Relaxed structures from a DFT study of Ge on Y's site in Y2O3 (Ia-3)

They can include metastable forms and reference structures, such as a clean host or a free molecule. Learned potentials proposed many of the starting structures, and made any amorphous part.

A periodic cell (GeO48Y31, charge +1), relaxed in r2SCAN:
80
Lattice="0 0 -10.6087 0 10.6087 0 10.6087 0 0" pbc="T T T"
Y 7.997 2.245 -10.583
Y 2.635 2.977 -10.569
O 9.296 9.344 -9.801
O 3.844 1.386 -9.571
O 6.827 3.911 -9.575
O 1.491 6.736 -9.579
O 9.798 1.311 -9.347
O 6.357 6.824 -9.251
O 1.261 9.803 -9.3
O 1.039 3.847 -9.224
O 4.188 9.121 -9.241
O 6.736 1.031 -9.119
O 3.92 4.257 -9.114
O 9.239 6.422 -9.122
Y 0.03 8 -8.364
Y 5.325 2.66 -8.304
Y 2.975 0.041 -7.975
Y 2.308 5.327 -7.951
Y 7.62 5.322 -7.966
Y 8.361 10.576 -8.002
Y 0.041 2.634 -7.635
Y 5.285 7.961 -7.624
O 1.386 1.039 -6.765
O 9.247 4.25 -6.826
O 3.917 6.36 -6.789
O 6.694 9.57 -6.831
O 4.256 1.496 -6.69
O 6.359 3.819 -6.693
O 1.036 6.829 -6.699
O 9.574 9.115 -6.737
O 9.118 1.369 -6.425
O 1.494 3.922 -6.355
O 6.787 6.689 -6.363
O 3.785 9.248 -6.36
Y 5.302 -0.001 -5.306
Y 10.607 0 -5.308
Y 2.659 2.308 -5.286
Y 7.962 2.987 -5.324
Y 5.303 5.304 -5.307
Y 10.607 5.305 -5.307
Y 2.644 7.622 -5.288
Y 7.947 8.298 -5.328
O 6.821 1.36 -4.254
O 3.819 3.918 -4.252
O 9.111 6.686 -4.259
O 1.487 9.24 -4.19
O 1.032 1.493 -3.876
O 9.571 3.779 -3.914
O 4.248 6.788 -3.922
O 6.35 9.111 -3.924
O 3.911 1.038 -3.782
O 6.689 4.249 -3.825
O 1.359 6.357 -3.786
O 9.22 9.569 -3.849
Y 5.322 2.647 -2.99
Y 10.565 7.974 -2.978
Y 8.297 5.282 -2.663
Y 2.244 0.031 -2.61
Y 2.988 5.287 -2.648
Y 7.631 10.566 -2.638
Y 5.281 7.948 -2.311
Y 10.576 2.607 -2.248
O 1.368 4.187 -1.493
O 6.686 6.352 -1.499
O 3.872 9.577 -1.495
O 6.418 1.488 -1.373
O 4.249 3.784 -1.363
O 9.567 6.761 -1.39
O 9.341 0.809 -1.316
O 0.815 9.291 -1.269
O 9.116 3.873 -1.035
O 3.779 6.697 -1.038
O 6.761 9.222 -1.042
O 1.311 1.265 -0.808
Ge -0.001 0.002 -0.003
Y 5.302 0 -0.003
Y 5.303 5.303 -0.003
Y 10.607 5.304 -0.003
Y 7.973 7.633 -0.045
Y 2.608 8.363 -0.033

A periodic cell (GeO48Y31, charge -1), relaxed in r2SCAN:
80
Lattice="0 0 -10.6087 0 10.6087 0 10.6087 0 0" pbc="T T T"
Y 2.655 2.986 -10.605
Y 0.014 5.295 -10.601
Y 7.966 7.613 -10.589
O 3.812 1.367 -9.561
O 6.788 3.913 -9.579
O 1.51 6.691 -9.558
O 9.015 9.128 -9.425
O 1.068 3.815 -9.217
O 6.348 6.775 -9.227
O 4.263 9.093 -9.226
O 1.385 9.581 -9.193
O 6.65 1.008 -9.127
O 9.394 1.672 -9.103
O 3.938 4.255 -9.114
O 9.25 6.305 -9.103
Y 5.321 2.634 -8.316
Y 10.587 7.971 -8.313
Y 2.999 0.003 -7.966
Y 8.326 0.029 -7.988
Y 2.318 5.306 -7.955
Y 7.622 5.273 -7.964
Y 10.592 2.654 -7.607
Y 5.329 7.952 -7.611
O 1.386 1.033 -6.808
O 9.236 4.274 -6.766
O 3.945 6.344 -6.795
O 6.696 9.565 -6.796
O 4.261 1.481 -6.698
O 6.359 3.792 -6.679
O 1.056 6.804 -6.682
O 9.608 9.12 -6.654
O 3.813 9.225 -6.358
O 9.144 1.379 -6.275
O 1.515 3.942 -6.334
O 6.819 6.67 -6.35
Y 0.008 0.003 -5.29
Y 2.659 2.303 -5.315
Y 7.979 2.994 -5.279
Y 0.013 5.311 -5.299
Y 5.322 5.296 -5.305
Y 2.661 7.609 -5.304
Y 7.977 8.308 -5.315
Y 5.318 10.602 -5.32
O 6.778 1.377 -4.279
O 3.822 3.92 -4.267
O 9.132 6.691 -4.252
O 1.509 9.22 -4.246
O 6.344 9.097 -3.951
O 1.076 1.495 -3.934
O 9.592 3.834 -3.917
O 4.271 6.785 -3.93
O 3.936 1.035 -3.83
O 6.696 4.259 -3.799
O 1.389 6.352 -3.801
O 9.236 9.551 -3.805
Y 5.306 2.639 -3
Y 0 7.96 -2.991
Y 7.611 0.014 -2.657
Y 3.006 5.292 -2.65
Y 2.342 10.607 -2.659
Y 8.323 5.307 -2.639
Y 0.01 2.634 -2.308
Y 5.329 7.945 -2.318
O 9.104 1.235 -1.695
O 1.403 4.269 -1.473
O 6.689 6.334 -1.498
O 3.943 9.535 -1.506
O 6.282 1.463 -1.387
O 4.266 3.805 -1.381
O 9.584 6.814 -1.366
O 1.087 9.111 -1.359
O 1.562 1.356 -1.076
O 3.828 6.667 -1.051
O 6.806 9.214 -1.051
O 9.132 3.97 -1.024
Ge 0.24 10.459 -0.058
Y 7.995 2.293 -0.026
Y 5.32 5.285 -0.004
Y 2.691 8.273 0
Y 5.316 10.597 -0.007

A periodic cell (GeO48Y31, atomic moments summing to 0.8 μB), relaxed in r2SCAN:
80
Lattice="0 0 -10.6087 0 10.6087 0 10.6087 0 0" pbc="T T T"
Y 2.633 2.987 -10.593
Ge 0.048 10.59 -10.547
O 3.829 1.388 -9.571
O 6.81 3.918 -9.581
O 1.494 6.722 -9.567
O 9.176 9.256 -9.633
O 9.703 1.383 -9.309
O 1.039 3.837 -9.229
O 6.347 6.81 -9.248
O 4.217 9.125 -9.234
O 1.296 9.719 -9.235
O 6.717 1.04 -9.128
O 3.921 4.262 -9.12
O 9.233 6.373 -9.121
Y 5.321 2.656 -8.316
Y 0.001 7.983 -8.343
Y 2.986 0.033 -7.974
Y 2.304 5.318 -7.957
Y 7.611 5.31 -7.972
Y 8.335 10.59 -7.995
Y 0.02 2.641 -7.632
Y 5.292 7.963 -7.626
O 1.379 1.041 -6.786
O 9.234 4.254 -6.821
O 3.918 6.356 -6.799
O 6.683 9.572 -6.824
O 4.253 1.498 -6.695
O 6.349 3.814 -6.693
O 1.035 6.815 -6.696
O 9.574 9.117 -6.707
O 9.114 1.381 -6.393
O 1.488 3.924 -6.356
O 6.787 6.684 -6.364
O 3.789 9.24 -6.365
Y 10.596 0.007 -5.302
Y 2.648 2.304 -5.296
Y 7.957 2.994 -5.314
Y 5.3 5.305 -5.311
Y 10.6 5.307 -5.312
Y 2.641 7.62 -5.3
Y 7.948 8.303 -5.324
Y 5.293 10.607 -5.311
O 6.789 1.374 -4.277
O 3.805 3.925 -4.265
O 9.104 6.683 -4.271
O 1.48 9.239 -4.25
O 1.036 1.496 -3.902
O 9.566 3.805 -3.928
O 4.25 6.794 -3.931
O 6.334 9.106 -3.945
O 3.907 1.037 -3.803
O 6.679 4.258 -3.822
O 1.363 6.351 -3.809
O 9.213 9.564 -3.839
Y 5.301 2.647 -3.002
Y 10.585 7.972 -2.992
Y 2.986 5.3 -2.653
Y 8.299 5.296 -2.66
Y 7.611 10.605 -2.654
Y 2.256 0.006 -2.619
Y 10.576 2.623 -2.279
Y 5.292 7.957 -2.317
O 9.188 1.068 -1.54
O 1.378 4.236 -1.487
O 6.678 6.35 -1.506
O 3.909 9.578 -1.502
O 6.336 1.492 -1.379
O 4.246 3.802 -1.379
O 9.56 6.787 -1.391
O 0.998 9.138 -1.356
O 9.113 3.932 -1.027
O 3.798 6.689 -1.045
O 6.777 9.227 -1.05
O 1.395 1.307 -0.914
Y 5.304 0.002 -0.008
Y 7.994 2.26 -0.021
Y 0.001 5.313 -0.012
Y 5.307 5.299 -0.011
Y 7.966 7.629 -0.028
Y 2.631 8.33 -0.033

A periodic cell (GeO48Y31, charge +1), relaxed in r2SCAN:
80
Lattice="0 0 -10.6087 0 10.6087 0 10.6087 0 0" pbc="T T T"
Y 7.936 2.309 -10.606
Y 2.617 2.978 -10.584
Y 5.309 5.282 -10.602
Y 7.963 7.611 -10.606
Y 5.299 10.549 -10.583
O 6.791 3.916 -9.559
O 1.495 6.707 -9.557
O 9.182 9.236 -9.561
O 4.36 8.976 -9.381
O 3.545 1.131 -9.181
O 9.563 1.498 -9.228
O 1.037 3.827 -9.238
O 6.365 6.779 -9.227
O 6.65 1.034 -9.111
O 3.917 4.19 -9.103
O 9.248 6.363 -9.105
O 1.549 9.663 -8.979
Y 0.013 7.944 -8.286
Y 5.295 2.627 -8.229
Ge 2.752 0 -7.959
Y 2.317 5.305 -7.96
Y 7.614 5.305 -7.959
Y 8.308 10.607 -7.958
Y 5.293 7.981 -7.688
Y 0.013 2.665 -7.631
O 1.55 0.947 -6.938
O 9.248 4.247 -6.813
O 3.916 6.417 -6.814
O 6.648 9.574 -6.807
O 6.368 3.831 -6.691
O 1.038 6.782 -6.68
O 9.564 9.111 -6.689
O 3.547 9.482 -6.734
O 4.365 1.639 -6.534
O 9.182 1.373 -6.356
O 1.496 3.903 -6.363
O 6.79 6.694 -6.36
Y 5.296 0.06 -5.336
Y 2.698 2.328 -5.295
Y 7.964 2.998 -5.311
Y 5.31 5.326 -5.316
Y 10.602 5.294 -5.306
Y 2.617 7.632 -5.335
Y 7.937 8.3 -5.312
Y 0.01 10.578 -5.304
O 6.796 1.369 -4.287
O 9.118 6.688 -4.262
O 1.512 9.228 -4.265
O 3.814 3.946 -4.247
O 1.038 1.486 -3.968
O 4.244 6.84 -3.962
O 9.566 3.81 -3.928
O 6.332 9.126 -3.938
O 3.927 1.035 -3.793
O 6.681 4.265 -3.823
O 1.395 6.363 -3.841
O 9.245 9.579 -3.824
Y 5.306 2.652 -2.994
Y 10.607 7.956 -2.988
Y 2.313 -0.001 -2.655
Y 7.6 0 -2.655
Y 2.997 5.305 -2.653
Y 8.294 5.304 -2.654
Y 10.605 2.651 -2.321
Y 5.304 7.957 -2.316
O 9.245 1.028 -1.483
O 1.393 4.244 -1.472
O 6.681 6.345 -1.488
O 3.927 9.575 -1.513
O 6.332 1.483 -1.372
O 9.565 6.8 -1.38
O 4.244 3.768 -1.348
O 1.037 9.121 -1.34
O 3.814 6.664 -1.06
O 1.512 1.38 -1.045
O 9.118 3.92 -1.046
O 6.796 9.24 -1.023
Y 0.011 0.031 -0.005
Y 10.603 5.314 -0.006
Y 2.698 8.281 -0.014

A periodic cell (GeO48Y31, charge -1), relaxed in r2SCAN:
80
Lattice="0 0 -10.6087 0 10.6087 0 10.6087 0 0" pbc="T T T"
Y 5.292 5.316 -10.596
Y 7.935 7.623 -10.6
Y 5.255 10.587 -10.569
O 3.755 1.377 -9.596
O 6.78 3.928 -9.578
O 1.477 6.72 -9.574
O 9.145 9.243 -9.584
O 4.345 8.943 -9.363
O 9.551 1.518 -9.251
O 1.019 3.835 -9.249
O 6.363 6.78 -9.216
O 6.673 1.04 -9.121
O 3.898 4.266 -9.124
O 9.238 6.363 -9.11
O 1.416 9.677 -9.101
Y 5.257 2.625 -8.291
Y 0.002 7.968 -8.305
Ge 2.749 0.006 -8.04
Y 8.3 0.009 -7.973
Y 2.293 5.313 -7.966
Y 7.598 5.316 -7.958
Y 10.601 2.67 -7.639
Y 5.265 7.996 -7.595
O 1.385 1.029 -6.898
O 9.231 4.273 -6.805
O 3.907 6.306 -6.808
O 6.715 9.588 -6.817
O 6.374 3.839 -6.711
O 1.029 6.806 -6.693
O 9.576 9.124 -6.701
O 4.402 1.697 -6.526
O 9.124 1.388 -6.363
O 1.481 3.925 -6.361
O 6.787 6.692 -6.335
O 3.988 9.068 -6.092
Y 5.284 0.021 -5.34
Y 2.68 2.308 -5.342
Y 7.942 2.998 -5.317
Y 5.294 5.291 -5.323
Y 10.598 5.313 -5.313
Y 2.669 7.592 -5.283
Y 7.939 8.315 -5.316
Y 0.004 10.604 -5.328
O 3.791 3.926 -4.255
O 9.107 6.696 -4.268
O 1.471 9.221 -4.271
O 6.815 1.393 -4.247
O 1.026 1.495 -3.964
O 9.553 3.825 -3.937
O 4.269 6.753 -3.902
O 6.372 9.119 -3.911
O 3.91 1.046 -3.791
O 6.675 4.267 -3.82
O 1.358 6.333 -3.796
O 9.231 9.584 -3.825
Y 5.293 2.644 -3.003
Y 10.598 7.966 -3.002
Y 2.299 0.003 -2.679
Y 7.595 0.004 -2.653
Y 2.991 5.296 -2.651
Y 8.279 5.314 -2.661
Y 10.591 2.663 -2.334
Y 5.296 7.966 -2.322
O 9.215 1.059 -1.504
O 1.355 4.269 -1.504
O 6.674 6.351 -1.492
O 3.906 9.573 -1.527
O 6.32 1.486 -1.378
O 4.254 3.812 -1.378
O 9.545 6.813 -1.384
O 1.018 9.132 -1.376
O 1.473 1.397 -1.079
O 9.102 3.937 -1.049
O 3.797 6.678 -1.049
O 6.792 9.232 -1.036
Y 10.6 0.039 -0.027
Y 7.917 2.319 -0.013
Y 2.637 2.999 -0.005
Y 10.594 5.322 -0.017
Y 2.674 8.307 -0.015

A periodic cell (GeO48Y31, atomic moments summing to 0.8 μB), relaxed in r2SCAN:
80
Lattice="0 0 -10.6087 0 10.6087 0 10.6087 0 0" pbc="T T T"
Y 5.298 5.306 -10.599
Y 7.938 7.619 -10.602
Y 5.277 10.564 -10.579
O 6.787 3.933 -9.568
O 1.48 6.725 -9.568
O 9.156 9.244 -9.575
O 3.557 1.269 -9.396
O 9.543 1.518 -9.257
O 1.017 3.844 -9.255
O 4.313 9.012 -9.323
O 6.352 6.789 -9.225
O 6.639 1.048 -9.116
O 3.904 4.221 -9.123
O 9.236 6.377 -9.104
O 1.468 9.723 -9.088
Y 5.282 2.645 -8.254
Y 0.009 7.962 -8.301
Ge 2.755 0.097 -8.112
Y 8.305 0.012 -7.968
Y 2.302 5.313 -7.962
Y 7.597 5.322 -7.957
Y 10.596 2.685 -7.648
Y 5.259 8 -7.599
O 1.498 1.008 -6.998
O 9.232 4.266 -6.812
O 3.917 6.313 -6.804
O 6.708 9.581 -6.812
O 6.369 3.831 -6.701
O 1.026 6.793 -6.69
O 9.571 9.12 -6.703
O 4.386 1.658 -6.548
O 9.17 1.383 -6.366
O 1.482 3.911 -6.37
O 6.789 6.692 -6.34
O 3.902 9.139 -6.196
Y 5.278 0.009 -5.344
Y 2.698 2.321 -5.326
Y 7.951 2.993 -5.313
Y 5.307 5.305 -5.308
Y 10.601 5.306 -5.306
Y 2.663 7.6 -5.301
Y 7.941 8.31 -5.311
Y 0.017 10.577 -5.324
O 3.802 3.928 -4.253
O 9.11 6.692 -4.269
O 1.476 9.216 -4.257
O 6.823 1.384 -4.246
O 1.028 1.493 -3.991
O 9.551 3.82 -3.939
O 4.262 6.775 -3.913
O 6.37 9.112 -3.911
O 3.918 1.047 -3.793
O 6.683 4.26 -3.816
O 1.362 6.332 -3.794
O 9.244 9.589 -3.838
Y 5.302 2.643 -3.003
Y 10.597 7.956 -3
Y 2.301 0.003 -2.679
Y 7.597 -0.001 -2.662
Y 2.993 5.297 -2.654
Y 8.285 5.317 -2.664
Y 10.591 2.667 -2.343
Y 5.304 7.953 -2.319
O 9.219 1.059 -1.51
O 1.36 4.262 -1.491
O 6.674 6.349 -1.491
O 3.917 9.573 -1.516
O 6.317 1.482 -1.368
O 4.244 3.79 -1.364
O 9.541 6.812 -1.381
O 1.024 9.124 -1.364
O 1.479 1.398 -1.086
O 9.1 3.936 -1.057
O 3.8 6.677 -1.049
O 6.778 9.242 -1.017
Y 10.587 0.039 -0.047
Y 7.918 2.325 -0.012
Y 2.607 3.008 -0.009
Y 10.585 5.329 -0.018
Y 2.68 8.302 -0.02

A periodic cell (GeO48Y31, charge -1), relaxed in r2SCAN:
80
Lattice="0 0 -10.6087 0 10.6087 0 10.6087 0 0" pbc="T T T"
Y 5.341 0.003 -10.602
Y 2.636 8.321 -10.574
O 3.816 1.382 -9.583
O 6.785 3.932 -9.582
O 1.487 6.641 -9.603
O 9.629 1.467 -9.357
O 8.869 9.09 -9.359
O 1.043 3.797 -9.262
O 9.234 6.279 -9.156
O 6.328 6.765 -9.239
O 4.355 9.145 -9.226
O 6.706 1.091 -9.114
O 3.91 4.252 -9.137
O 1.513 9.385 -8.934
Y 5.293 2.66 -8.306
Y 10.582 7.986 -8.329
Y 2.297 5.312 -7.989
Y 7.615 5.31 -7.979
Y 3.007 10.584 -7.962
Y 8.294 10.592 -7.967
Y 0.029 2.636 -7.649
Y 5.338 7.972 -7.622
O 1.4 1.055 -6.801
O 9.234 4.243 -6.838
O 3.932 6.344 -6.83
O 6.692 9.591 -6.77
O 4.281 1.511 -6.667
O 6.344 3.822 -6.699
O 1.027 6.776 -6.715
O 9.589 9.124 -6.637
O 9.146 1.403 -6.383
O 1.495 3.911 -6.376
O 6.815 6.691 -6.35
O 3.85 9.224 -6.339
Y 2.64 7.615 -5.354
Y 0.017 0.009 -5.321
Y 5.301 -0.001 -5.295
Y 2.658 2.306 -5.301
Y 7.96 2.995 -5.337
Y 5.304 5.32 -5.319
Y 10.605 5.302 -5.35
Y 7.974 8.314 -5.302
O 6.812 1.382 -4.272
O 3.812 3.94 -4.274
O 9.115 6.672 -4.298
O 1.502 9.243 -4.338
O 9.56 3.815 -3.96
O 1.049 1.497 -3.916
O 1.39 6.316 -3.87
O 4.262 6.823 -3.946
O 6.36 9.124 -3.92
O 3.92 1.044 -3.797
O 6.681 4.264 -3.839
O 9.246 9.586 -3.794
Y 5.306 2.655 -3.011
Y 0.035 7.946 -3.019
Y 3.002 5.334 -2.661
Y 8.294 5.321 -2.683
Y 7.622 10.602 -2.658
Y 2.286 10.561 -2.62
Y 0.005 2.686 -2.342
Y 5.291 7.976 -2.304
O 1.295 8.885 -1.558
O 9.233 1.103 -1.49
O 1.39 4.259 -1.53
O 6.661 6.335 -1.529
O 3.981 9.626 -1.481
O 6.365 1.516 -1.393
O 4.25 3.799 -1.397
O 9.557 6.801 -1.414
O 9.109 3.943 -1.074
O 6.819 9.236 -1.068
O 1.376 1.372 -1.013
O 3.828 6.689 -1.044
Ge 10.44 0.275 -0.139
Y 7.94 2.352 -0.022
Y 2.639 2.976 -0.01
Y 0.007 5.322 -0.034
Y 5.289 5.31 -0.017
Y 7.954 7.602 -0.005

A periodic cell (GeO48Y31, charge -1), relaxed in r2SCAN:
80
Lattice="0 0 -10.6087 0 10.6087 0 10.6087 0 0" pbc="T T T"
Ge 10.6 0.022 -10.597
Y 7.961 7.616 -10.606
Y 2.63 8.312 -10.607
O 3.812 1.381 -9.563
O 6.794 3.924 -9.571
O 1.49 6.673 -9.57
O 9.047 9.186 -9.494
O 9.529 1.526 -9.212
O 1.044 3.812 -9.232
O 6.344 6.79 -9.232
O 4.279 9.122 -9.227
O 6.675 1.042 -9.118
O 3.928 4.265 -9.114
O 9.226 6.326 -9.125
O 1.405 9.521 -9.073
Y 5.305 2.649 -8.308
Y 10.596 7.981 -8.318
Y 8.309 0.003 -7.977
Y 2.3 5.307 -7.964
Y 7.611 5.298 -7.965
Y 2.992 10.606 -7.967
Y -0.001 2.645 -7.619
Y 5.311 7.963 -7.616
O 1.38 1.046 -6.798
O 9.229 4.259 -6.798
O 3.927 6.348 -6.804
O 6.682 9.568 -6.794
O 4.263 1.498 -6.68
O 6.348 3.81 -6.682
O 1.038 6.794 -6.689
O 9.572 9.118 -6.668
O 6.798 6.68 -6.35
O 3.815 9.229 -6.351
O 9.121 1.384 -6.336
O 1.496 3.929 -6.348
Y 5.301 -0.001 -5.305
Y 10.607 0.002 -5.305
Y 2.646 2.301 -5.302
Y 7.961 2.994 -5.3
Y 5.302 5.304 -5.307
Y 10.607 5.304 -5.309
Y 2.644 7.613 -5.316
Y 7.96 8.306 -5.308
O 6.79 1.379 -4.265
O 3.807 3.929 -4.263
O 9.107 6.675 -4.27
O 1.486 9.23 -4.293
O 1.037 1.491 -3.936
O 9.567 3.814 -3.928
O 4.258 6.801 -3.931
O 6.343 9.109 -3.933
O 3.922 1.039 -3.816
O 6.679 4.26 -3.812
O 1.378 6.344 -3.824
O 9.226 9.563 -3.812
Y 5.295 2.645 -2.998
Y 0.007 7.961 -2.997
Y 7.615 0.006 -2.649
Y 2.994 5.312 -2.648
Y 8.306 5.303 -2.65
Y 2.291 10.594 -2.629
Y 0.005 2.632 -2.298
Y 5.302 7.962 -2.304
O 9.185 1.113 -1.554
O 1.382 4.279 -1.489
O 6.677 6.343 -1.502
O 3.944 9.575 -1.492
O 6.325 1.49 -1.381
O 4.259 3.815 -1.382
O 9.559 6.799 -1.385
O 1.128 9.036 -1.438
O 1.529 1.404 -1.086
O 6.799 9.229 -1.051
O 9.116 3.941 -1.038
O 3.816 6.683 -1.042
Y 7.977 2.297 -0.013
Y 2.644 2.991 -0.004
Y 0 5.308 -0.004
Y 5.304 5.303 -0.004
Y 5.306 10.607 0

A periodic cell (GeO96Y63, charge +1), relaxed in r2SCAN:
160
Lattice="-10.6087 -10.6087 0 -10.6087 0 -10.6087 0 -10.6087 -10.6087" pbc="T T T"
O -11.913 -11.871 -20.412
O -14.853 -14.397 -19.852
O -17.303 -16.963 -19.724
Y -13.594 -15.894 -18.569
Y -12.856 -10.642 -18.608
Y -15.914 -13.258 -18.223
Y -10.57 -7.978 -18.243
O -17.297 -14.862 -17.398
O -14.513 -11.647 -17.432
O -9.225 -9.572 -17.388
O -16.963 -19.725 -17.303
O -14.862 -17.398 -17.297
O -11.646 -12.108 -17.349
O -19.724 -17.303 -16.962
O -14.423 -14.533 -16.964
O -12.106 -9.241 -17.039
Y -13.257 -18.223 -15.914
Y -15.911 -15.912 -15.911
Y -18.569 -13.594 -15.893
Y -13.263 -12.921 -15.927
Y -10.608 -10.61 -15.914
Y -7.951 -8.303 -15.9
O -14.397 -19.852 -14.853
O -17.398 -17.297 -14.862
O -12.109 -14.544 -14.872
O -9.127 -11.988 -14.873
O -14.414 -9.237 -14.873
O -11.646 -17.433 -14.513
O -16.963 -14.424 -14.532
O -14.872 -12.11 -14.543
O -9.574 -9.122 -14.535
O -11.652 -6.805 -14.543
O -14.532 -16.964 -14.423
O -19.852 -14.853 -14.397
O -9.237 -14.874 -14.413
O -11.992 -11.654 -14.443
O -6.673 -9.566 -14.412
Y -15.894 -18.57 -13.594
Y -10.616 -13.263 -13.606
Y -18.223 -15.914 -13.257
Y -12.92 -15.927 -13.263
Y -13.606 -10.617 -13.262
Y -8.304 -10.609 -13.26
Y -12.914 -5.316 -13.266
Y -2.973 -10.647 -13.239
Y -10.642 -18.609 -12.856
Y -15.927 -13.263 -12.92
Y -5.316 -13.266 -12.913
Y -10.608 -7.957 -12.912
O -9.24 -17.04 -12.106
O -14.544 -14.873 -12.109
O -17.348 -11.647 -12.108
O -6.681 -11.643 -12.095
O -11.989 -9.568 -12.104
O -9.229 -6.344 -12.089
O -11.654 -14.444 -11.992
O -9.568 -12.105 -11.989
O -14.873 -9.128 -11.987
O -4.178 -9.111 -11.976
O -6.343 -6.803 -11.98
O -11.646 -3.829 -11.992
O -11.871 -20.413 -11.913
O -20.411 -11.915 -11.872
O -6.805 -14.544 -11.651
O -14.444 -11.992 -11.653
O -12.108 -17.349 -11.646
O -17.433 -14.513 -11.646
O -3.828 -11.992 -11.645
O -9.112 -9.228 -11.648
O -12.095 -6.682 -11.643
Y -7.978 -18.244 -10.57
Y -10.61 -15.915 -10.608
Y -13.262 -13.606 -10.616
Y -18.609 -12.856 -10.642
Y -7.957 -12.913 -10.607
Y -15.915 -10.609 -10.61
Y -10.608 -10.609 -10.608
Y -5.302 -10.609 -10.607
Y -2.608 -8.361 -10.575
Y -13.26 -8.305 -10.609
Y -7.954 -7.611 -10.6
Y -10.607 -5.302 -10.608
Y -5.304 -5.304 -10.608
Y -13.239 -2.973 -10.646
O -9.122 -14.536 -9.574
O -12.104 -11.989 -9.568
O -17.388 -9.225 -9.571
O -6.773 -9.225 -9.563
O -14.412 -6.674 -9.565
O -3.784 -6.704 -9.571
O -9.109 -3.868 -9.57
O -0.804 -9.304 -9.346
O -9.347 -0.803 -9.304
O -9.571 -17.389 -9.225
O -14.874 -14.414 -9.237
O -17.039 -12.107 -9.24
O -6.343 -12.089 -9.229
O -11.648 -9.113 -9.228
O -9.563 -6.773 -9.225
O -11.987 -14.874 -9.127
O -9.228 -11.649 -9.112
O -14.536 -9.575 -9.122
O -3.868 -9.571 -9.109
O -6.673 -6.345 -9.107
O -11.976 -4.178 -9.11
Y -10.575 -2.609 -8.361
Y -10.609 -13.261 -8.304
Y -15.901 -7.951 -8.303
Y -5.289 -7.954 -8.296
Y -8.303 -15.901 -7.951
Y -18.243 -10.571 -7.978
Y -12.912 -10.608 -7.956
Y -7.611 -10.601 -7.954
Y -8.296 -5.29 -7.953
Y -2.994 -5.303 -7.959
Y -10.6 -7.955 -7.611
Y -5.323 -2.648 -7.623
O -14.544 -11.652 -6.804
O -9.225 -9.563 -6.773
O -1.365 -6.364 -6.82
O -11.98 -6.343 -6.803
O -6.684 -4.253 -6.793
O -9.565 -14.412 -6.673
O -11.643 -12.095 -6.681
O -6.344 -9.108 -6.673
O -4.253 -6.794 -6.684
O -9.57 -3.784 -6.703
O -3.819 -3.921 -6.355
O -6.82 -1.366 -6.364
O -6.803 -11.98 -6.343
O -12.089 -9.23 -6.343
O -9.107 -6.674 -6.344
Y -13.266 -12.914 -5.316
Y -10.609 -10.607 -5.302
Y -5.304 -10.609 -5.304
Y -7.954 -8.297 -5.289
Y -2.647 -7.623 -5.323
Y -10.608 -5.304 -5.304
Y -5.306 -5.306 -5.305
Y 0 -5.304 -5.304
Y -7.959 -2.994 -5.303
Y -5.304 0 -5.304
O -6.793 -6.685 -4.253
O -1.493 -3.914 -4.254
O -9.111 -11.976 -4.178
O -9.57 -9.11 -3.868
O -6.355 -3.819 -3.92
O -4.254 -1.494 -3.914
O -11.992 -11.646 -3.828
O -6.704 -9.571 -3.784
O -3.92 -6.355 -3.819
Y -10.646 -13.239 -2.973
Y -5.303 -7.96 -2.993
Y -8.361 -10.576 -2.608
Y -7.623 -5.324 -2.647
O -3.914 -4.254 -1.493
O -6.364 -6.82 -1.365
O -9.304 -9.347 -0.803
Y -5.304 -5.304 0
Ge 0.001 0.001 0.002
